Relaxed structures: Ta2PdS6

In Ta2PdS6, one S atom in 18 (site 3 of 3) was replaced by C, Si or Ge. All runs used one cell of 27 atoms, in which the atoms and the lattice relaxed.

C substituting for S (site 3 of 3) in Ta2PdS6 (C2/m), 1 in 18, relaxed in r2SCAN+D3(BJ):
27
Lattice="5.9822 -4.8094 0.0691 5.9822 4.8094 0.0691 -4.2777 0 8.9815" pbc="T T T"
S 8.075 -1.628 1.234
S 8.075 1.628 1.234
S 2.08 0 1.271
S -0.972 0 2.057
S 5.131 -1.569 2.199
S 5.131 1.569 2.199
Ta 0.848 -1.6 2.616
Ta 0.848 1.6 2.616
Ta 6.993 0 2.703
S 2.135 -3.083 4.108
S 2.135 3.083 4.108
C 0.788 0 4.463
S -0.378 -1.466 4.842
S -0.378 1.466 4.842
S 5.671 0 4.967
Ta 6.873 -1.593 6.464
Ta 6.873 1.593 6.464
Ta 0.875 0 6.564
S 2.691 -1.588 6.848
S 2.691 1.588 6.848
S 8.678 0 6.927
S -0.27 -1.664 7.924
S 5.725 0 7.928
S -0.27 1.664 7.924
Pd 1.785 -1.63 9.037
Pd -4.213 0 8.956
Pd 1.785 1.63 9.037

C substituting for S (site 3 of 3) in Ta2PdS6 (C2/m), 1 in 18, relaxed in rVV10:
27
Lattice="6.025 -4.8716 0.0745 6.025 4.8716 0.0745 -4.3017 0 9.1105" pbc="T T T"
S 8.154 -1.65 1.26
S 2.123 0 1.31
S 8.154 1.65 1.26
S -0.988 0 2.093
S 5.161 -1.587 2.241
S 5.161 1.587 2.241
Ta 0.858 -1.62 2.658
Ta 7.052 0 2.743
Ta 0.858 1.62 2.658
S 2.164 -3.12 4.169
S 2.164 3.12 4.169
C 0.79 0 4.532
S -0.397 -1.485 4.913
S -0.397 1.485 4.913
S 5.707 0 5.05
Ta 6.925 -1.612 6.569
Ta 6.925 1.612 6.569
Ta 0.887 0 6.656
S 2.727 -1.608 6.938
S 2.727 1.608 6.938
S 8.757 0 7.031
S -0.285 -1.684 8.032
S 5.754 0 8.049
S -0.285 1.684 8.032
Pd -4.231 0 9.089
Pd 1.806 -1.65 9.168
Pd 1.806 1.65 9.168

C substituting for S (site 3 of 3) in Ta2PdS6 (C2/m), 1 in 18, relaxed in HSE06+D3(BJ):
27
Lattice="5.7409 -4.7537 0.1179 5.7409 4.7537 0.1179 -4.0301 0 8.824" pbc="T T T"
S 2.063 0 1.217
S 7.827 -1.607 1.262
S 7.827 1.607 1.262
S 4.894 -1.55 2.229
S 4.894 1.55 2.229
S 10.518 0 2.278
Ta 0.852 -1.579 2.579
Ta 0.852 1.579 2.579
Ta 6.751 0 2.725
S 2.131 -3.045 4.066
S 2.131 3.045 4.066
C 0.794 0 4.402
S -0.366 -1.447 4.782
S -0.366 1.447 4.782
S 5.419 0 4.947
Ta 6.63 -1.575 6.437
Ta 6.63 1.575 6.437
Ta 0.898 0 6.487
S 2.699 -1.579 6.764
S 2.699 1.579 6.764
S 8.43 0 6.884
S -0.248 -1.638 7.849
S -0.248 1.638 7.849
S 5.484 0 7.896
Pd -3.976 0 8.793
Pd 1.797 -1.612 8.931
Pd 1.797 1.612 8.931

Si substituting for S (site 3 of 3) in Ta2PdS6 (C2/m), 1 in 18, relaxed in r2SCAN+D3(BJ):
27
Lattice="5.9238 -4.8559 0.0309 5.9238 4.8559 0.0309 -4.2955 0 9.1419" pbc="T T T"
Pd 5.92 -1.636 0.056
Pd 5.92 1.636 0.056
S 2.018 0 1.144
S 7.976 -1.586 1.186
S 7.976 1.586 1.186
S -0.924 0 2.083
S 5.02 -1.583 2.223
S 5.02 1.583 2.223
Ta 0.855 -1.66 2.56
Ta 0.855 1.66 2.56
Ta 6.872 0 2.709
S 2.109 -3.149 4.152
S 2.109 3.149 4.152
Si 1.484 0 4.472
S -0.294 -1.509 4.969
S 5.549 0 4.977
S -0.294 1.509 4.969
Ta 6.703 -1.602 6.499
Ta 6.703 1.602 6.499
Ta 0.716 0 6.786
S 2.55 -1.612 7.038
S 8.507 0 6.953
S 2.55 1.612 7.038
S 5.545 0 7.941
S -0.414 -1.732 8.046
S -0.414 1.732 8.046
Pd 7.563 0 9.125

Si substituting for S (site 3 of 3) in Ta2PdS6 (C2/m), 1 in 18, relaxed in rVV10:
27
Lattice="5.965 -4.9199 0.0279 5.965 4.9199 0.0279 -4.3308 0 9.2825" pbc="T T T"
Pd 5.958 -1.656 0.054
Pd 5.958 1.656 0.054
S 8.05 -1.61 1.206
S 2.05 0 1.173
S 8.05 1.61 1.206
S -0.941 0 2.124
S 5.044 -1.602 2.26
S 5.044 1.602 2.26
Ta 0.861 -1.683 2.599
Ta 0.861 1.683 2.599
Ta 6.926 0 2.742
S 2.135 -3.195 4.215
S 2.135 3.195 4.215
Si 1.539 0 4.535
S -0.306 -1.529 5.041
S 5.57 0 5.047
S -0.306 1.529 5.041
Ta 6.736 -1.621 6.596
Ta 6.736 1.621 6.596
Ta 0.715 0 6.879
S 8.565 0 7.049
S 2.57 -1.637 7.141
S 2.57 1.637 7.141
S 5.552 0 8.053
S -0.445 -1.747 8.155
S -0.445 1.747 8.155
Pd 7.607 0 9.26

Si substituting for S (site 3 of 3) in Ta2PdS6 (C2/m), 1 in 18, relaxed in HSE06+D3(BJ):
27
Lattice="5.6643 -4.799 0.0759 5.6643 4.799 0.0759 -4.0371 0 8.9807" pbc="T T T"
Pd 5.657 -1.618 0.101
Pd 5.657 1.618 0.101
S 2.004 0 1.106
S 7.701 -1.56 1.205
S 7.701 1.56 1.205
S -0.913 0 2.074
S 4.763 -1.566 2.247
S 4.763 1.566 2.247
Ta 0.86 -1.637 2.528
Ta 0.86 1.637 2.528
Ta 6.603 0 2.732
S 2.108 -3.113 4.118
S 2.108 3.113 4.118
Si 1.564 0 4.422
S -0.274 -1.484 4.889
S -0.274 1.484 4.889
S 5.256 0 4.951
Ta 6.43 -1.585 6.458
Ta 6.43 1.585 6.458
Ta 0.711 0 6.692
S 2.538 -1.596 6.939
S 8.228 0 6.902
S 2.538 1.596 6.939
S 5.289 0 7.903
S -0.406 -1.71 7.956
S -0.406 1.71 7.956
Pd 7.295 0 9.057

Ge substituting for S (site 3 of 3) in Ta2PdS6 (C2/m), 1 in 18, relaxed in r2SCAN+D3(BJ):
27
Lattice="5.899 -4.8617 0.038 5.899 4.8617 0.038 -4.266 0 9.1359" pbc="T T T"
Pd 5.875 -1.633 0.07
Pd 5.875 1.633 0.07
S 1.994 0 1.139
S 7.933 -1.587 1.193
S 7.933 1.587 1.193
S -0.927 0 2.098
S 4.979 -1.586 2.239
S 4.979 1.586 2.239
Ta 0.842 -1.67 2.561
Ta 0.842 1.67 2.561
Ta 6.834 0 2.722
S 2.11 -3.175 4.153
S 2.11 3.175 4.153
Ge 1.763 0 4.448
S -0.251 -1.511 4.964
S 5.499 0 4.98
S -0.251 1.511 4.964
Ta 6.663 -1.603 6.505
Ta 6.663 1.603 6.505
Ta 0.717 0 6.758
S 8.465 0 6.963
S 2.541 -1.622 7.056
S 2.541 1.622 7.056
S -0.42 -1.717 8.038
S 5.505 0 7.951
S -0.42 1.717 8.038
Pd 7.522 0 9.135

Ge substituting for S (site 3 of 3) in Ta2PdS6 (C2/m), 1 in 18, relaxed in rVV10:
27
Lattice="5.9323 -4.9256 0.0271 5.9323 4.9256 0.0271 -4.3078 0 9.2849" pbc="T T T"
Pd 5.9 -1.653 0.061
Pd 5.9 1.653 0.061
S 7.993 -1.611 1.207
S 2.019 0 1.17
S 7.993 1.611 1.207
S -0.947 0 2.142
S 4.989 -1.607 2.268
S 4.989 1.607 2.268
Ta 0.843 -1.694 2.602
Ta 0.843 1.694 2.602
Ta 6.874 0 2.749
S 2.132 -3.226 4.218
S 2.132 3.226 4.218
Ge 1.883 0 4.515
S -0.257 -1.53 5.032
S 5.494 0 5.036
S -0.257 1.53 5.032
Ta 6.672 -1.623 6.593
Ta 6.672 1.623 6.593
Ta 0.698 0 6.848
S 8.497 0 7.054
S 2.543 -1.646 7.16
S 2.543 1.646 7.16
S -0.469 -1.732 8.145
S 5.487 0 8.054
S -0.469 1.732 8.145
Pd 7.54 0 9.266

Ge substituting for S (site 3 of 3) in Ta2PdS6 (C2/m), 1 in 18, relaxed in HSE06+D3(BJ):
27
Lattice="5.6299 -4.8049 0.0767 5.6299 4.8049 0.0767 -4.0103 0 8.9812" pbc="T T T"
Pd 5.604 -1.615 0.108
Pd 5.604 1.615 0.108
S 1.979 0 1.102
S 7.648 -1.562 1.207
S 7.648 1.562 1.207
S -0.914 0 2.089
S 4.714 -1.571 2.255
S 4.714 1.571 2.255
Ta 0.849 -1.646 2.532
Ta 0.849 1.646 2.532
Ta 6.555 0 2.738
S 2.101 -3.142 4.124
S 2.101 3.142 4.124
Ge 1.852 0 4.407
S -0.242 -1.487 4.883
S 5.179 0 4.94
S -0.242 1.487 4.883
Ta 6.366 -1.588 6.457
Ta 6.366 1.588 6.457
Ta 0.702 0 6.662
S 8.161 0 6.905
S 2.516 -1.607 6.956
S 2.516 1.607 6.956
S -0.423 -1.695 7.947
S 5.227 0 7.907
S -0.423 1.695 7.947
Pd 7.233 0 9.061
